Relaxed structures: HfNb3N4

The Nb and Hf atoms of HfNb3N4 were arranged in different patterns on the sites that they share. All patterns used one cell of 16 atoms with 8 of these sites, and the atoms and the lattice relaxed.

HfNb3N4 (Cm), relaxed in r2SCAN (VASP):
{"group": "Cm", "cell": {"a": 6.013, "b": 11.097, "c": 3.003, "beta": 119.93}, "sites": [["Hf", "2a", 0.1678, 0, 0.6676], ["N", "4b", 0.0014, 0.3731, 0.0016], ["N", "4b", 0.4994, 0.3726, 0.9993], ["Nb", "2a", 0.1643, 0.5, 0.6639], ["Nb", "4b", 0.3332, 0.2507, 0.3334]]}

HfNb3N4 (Cm), relaxed in PBE (VASP):
{"group": "Cm", "cell": {"a": 6.039, "b": 11.092, "c": 3.016, "beta": 119.94}, "sites": [["Hf", "2a", 0.1675, 0, 0.6673], ["N", "4b", 0.0022, 0.3732, 0.0022], ["N", "4b", 0.4985, 0.3723, 0.9985], ["Nb", "2a", 0.1646, 0.5, 0.6643], ["Nb", "4b", 0.3332, 0.2505, 0.3334]]}

HfNb3N4 (C2/m), relaxed in PBE (VASP):
{"group": "C2/m", "cell": {"a": 10.465, "b": 6.042, "c": 7.618, "beta": 133.37}, "sites": [["Hf", "4i", 0.2088, 0, 0.2506], ["N", "2c", 0, 0, 0.5], ["N", "2d", 0, 0.5, 0.5], ["N", "4f", 0.25, 0.25, 0.5], ["N", "4g", 0, 0.2548, 0], ["N", "4i", 0.2497, 0.5, 0.0025], ["Nb", "4i", 0.2094, 0.5, 0.2497], ["Nb", "8j", 0.0422, 0.2487, 0.75]]}

HfNb3N4 (Pmm2), relaxed in r2SCAN (VASP):
{"group": "Pmm2", "cell": {"a": 3.004, "b": 5.545, "c": 5.212}, "sites": [["Hf", "1a", 0, 0, 0.8316], ["N", "2g", 0, 0.2538, 0.4977], ["N", "2h", 0.5, 0.2544, 0.9995], ["Nb", "1b", 0, 0.5, 0.1672], ["Nb", "1c", 0.5, 0, 0.3345], ["Nb", "1d", 0.5, 0.5, 0.6651]]}

HfNb3N4 (Pmm2), relaxed in PBE (VASP):
{"group": "Pmm2", "cell": {"a": 3.017, "b": 5.542, "c": 5.235}, "sites": [["Hf", "1a", 0, 0, 0.8317], ["N", "2g", 0, 0.2537, 0.4971], ["N", "2h", 0.5, 0.2549, 0.0002], ["Nb", "1b", 0, 0.5, 0.1673], ["Nb", "1c", 0.5, 0, 0.334], ["Nb", "1d", 0.5, 0.5, 0.6653]]}

HfNb3N4 (C2/c), relaxed in PBE (VASP):
{"group": "C2/c", "cell": {"a": 6.04, "b": 10.466, "c": 6.307, "beta": 118.6}, "sites": [["Hf", "4e", 0, 0.2919, 0.75], ["N", "8f", 0.123, 0.1233, 0.0001], ["N", "8f", 0.1263, 0.3754, 0.498], ["Nb", "4e", 0, 0.2091, 0.25], ["Nb", "8f", 0.249, 0.4581, 0.2506]]}
